Relaxed structures: SmPtSi3

Films of SmPtSi3 with (100) faces were cut to different thicknesses. Each has the bulk's composition, and bare surfaces. Indices refer to the conventional cell of the ordered crystal (I4mm). The in-plane lattice was held at the bulk's, and all atoms relaxed.

SmPtSi3 (I4mm), spin-polarized, relaxed in PBE (VASP):
{"group": "I4mm", "cell": {"a": 4.305, "c": 9.732}, "sites": [["Pt", "2a", 0, 0, 0.7744], ["Si", "2a", 0, 0, 0.0216], ["Si", "4b", 0, 0.5, 0.1608], ["Sm", "2a", 0, 0, 0.4245]]}

The (100) surface of SmPtSi3 (I4mm), 4.3 Å film, spin-polarized, relaxed in PBE (VASP):
10
Lattice="4.3045 0 0 0 9.7325 0 0 0 15.1525" pbc="T T F"
Si 0 3.284 6.373
Si 0 8.173 6.358
Sm 2.152 0.802 6.524
Si 2.152 4.602 6.618
Pt 2.152 7.059 6.612
Pt 0 2.193 8.541
Si 0 9.468 8.534
Sm 0 5.668 8.628
Si 2.152 3.307 8.795
Si 2.152 8.151 8.779
